Monoclinic TiVN from first principles

The starting structure is a calculated one from the Alexandria database (agm003600007).

Method
We optimised the atoms and lattice with plane-wave r2SCAN in VASP, keeping the symmetry. We then ran LDA (VASP) on the result. For comparison we relaxed it with PBEsol (Quantum ESPRESSO) and the machine-learned potential SevenNet-l3i5.

Computing times, on virtual CPUs of a shared Intel Xeon server
Method | k-points | One run
r2SCAN (VASP) | 7×7×6 | not given
PBEsol (Quantum ESPRESSO) | 7×7×6 | 5.1 min on 16 CPUs
LDA (VASP) | 7×7×6 | not given
MS-B86bl (VASP) | 7×7×6 | not given
SevenNet-l3i5 | n/a | 1.4 s on 1 CPU
PBEsol+DMFT (w2dynamics) | 8×8×6 | not given
One run is the wall time to compute the 12-atom cell from scratch, at fixed geometry with those k-points, plus any analysis of its bands, orbitals and charges, which differs between methods. DMFT's k-points and times are for primitive cells, which can have fewer atoms, and one run covers its bands and all the iterations of its loop.

The density of states is a broadened average over interpolated bands, and can be 20% or more from the value at the Fermi level itself.

Structure
The crystal is monoclinic, P21/c (No. 14), with a = 5.011 Å, b = 4.609 Å, c = 5.831 Å, β = 90.2°. Its sites are N 4e (0.262, 0.496, 0.375); Ti 4e (0.083, 0.752, 0.126); V 4e (0.421, 0.261, 0.114).

Stability
At 0 K, SevenNet-l3i5 finds no imaginary vibration in a supercell of 48 atoms.

Properties
Property | r2SCAN | PBEsol | SevenNet-l3i5 | LDA
Formation energy (eV/atom) | −1.274 | −1.305 | −1.157 | n/a
Volume per atom (Å³) | 11.22 | 10.97 | 11.44 | n/a
Bulk modulus (GPa) | n/a | n/a | 258 | n/a
Density of states within 0.4 eV of E_F (states/eV per atom) | 0.54 | 0.62 | n/a | 0.63

It has no band gap in r2SCAN, and the states at the Fermi level are mainly V d and Ti d. Dynamical mean-field theory (PBEsol+DMFT in w2dynamics; U = 4.6 eV and J = 0.57 eV on Ti d; U = 5.8 eV and J = 0.64 eV on V d; a static U of 6 eV on N p) describes the paramagnet at 600 K. Such results depend on U and J, and some true Mott insulators stay metals. The paramagnet is a Fermi liquid. It has a mass enhancement of 1.2 and no large unscreened d moment.